Monoclinic Sn2SiGeSe6 from first principles

This crystal was modelled from SnGeSe3 (P21/c) by replacing 50% of the Ge by Si in an ordered pattern.

How was it computed?
The geometry is from r2SCAN+rVV10 (our DFT code, 500 eV cutoff) under symmetry constraints. Single-point runs followed with G0W0@r2SCAN (VASP). Values from rVV10 (our DFT code) follow a separate relaxation.

Computing times, on virtual CPUs of a shared AMD EPYC server
Method | k-points | One run
r2SCAN+rVV10 (our DFT code) | 3×2×3 | 1.7 min on 2 CPUs
rVV10 (our DFT code) | 3×2×3 | 64 s on 2 CPUs
GLLB-SC (GPAW) | 3×2×3 | not given
mTASK (VASP) | 3×2×3 | not given
HSE06 (VASP) | 2×1×2 | not given
DD-r2SCANH (VASP) | 2×1×2 | not given
G0W0@r2SCAN (VASP) | 2×1×2 | not given
evGW0@PBEsol (VASP) | 2×1×2 | not given
One run is the wall time to compute the 20-atom cell from scratch, at fixed geometry with those k-points, plus any analysis of its bands, orbitals and charges, which differs between methods. One run of DD-r2SCANH (VASP) leaves out the run for its permittivity.

The G0W0@r2SCAN gap is rough, as its basis and k-mesh aren't fully converged.

Where are the atoms?
data_Sn2SiGeSe6
_symmetry_space_group_name_H-M 'P21'
_symmetry_Int_Tables_number 4
_cell_length_a 7.167
_cell_length_b 10.496
_cell_length_c 7.52
_cell_angle_alpha 90
_cell_angle_beta 105.11
_cell_angle_gamma 90
loop_
_atom_site_label
_atom_site_fract_x
_atom_site_fract_y
_atom_site_fract_z
Ge1 0.2517 0.2929 0.3171
Si1 0.7503 0.2046 0.3171
Se1 0.6822 0.3165 0.0524
Se2 0.1775 0.181 0.0395
Se3 0.157 0.5027 0.2262
Se4 0.6601 0.0014 0.2307
Se5 0.5773 0.2883 0.5102
Se6 0.062 0.2069 0.5089
Sn1 0.0113 0.9172 0.1251
Sn2 0.5079 0.5883 0.1225

What does the calculation predict?
Band gap (eV): r2SCAN+rVV10 gives 1.10, G0W0@r2SCAN gives 1.82, rVV10 gives 0.71
Formation energy (eV/atom): r2SCAN+rVV10 gives −0.424, rVV10 gives −0.362
Volume per atom (Å³): r2SCAN+rVV10 gives 27.31, rVV10 gives 28.25
Bulk modulus (GPa): rVV10 gives 25

In r2SCAN+rVV10 the gap is indirect; the valence edge is mainly Se p; the conduction edge is mainly Se p and Ge s. The self-consistent evGW0@PBEsol in the program VASP gives a band gap of 1.70 eV.

What is known of its stability?
At 0 K, r2SCAN+rVV10 finds no imaginary vibration at the zone centre.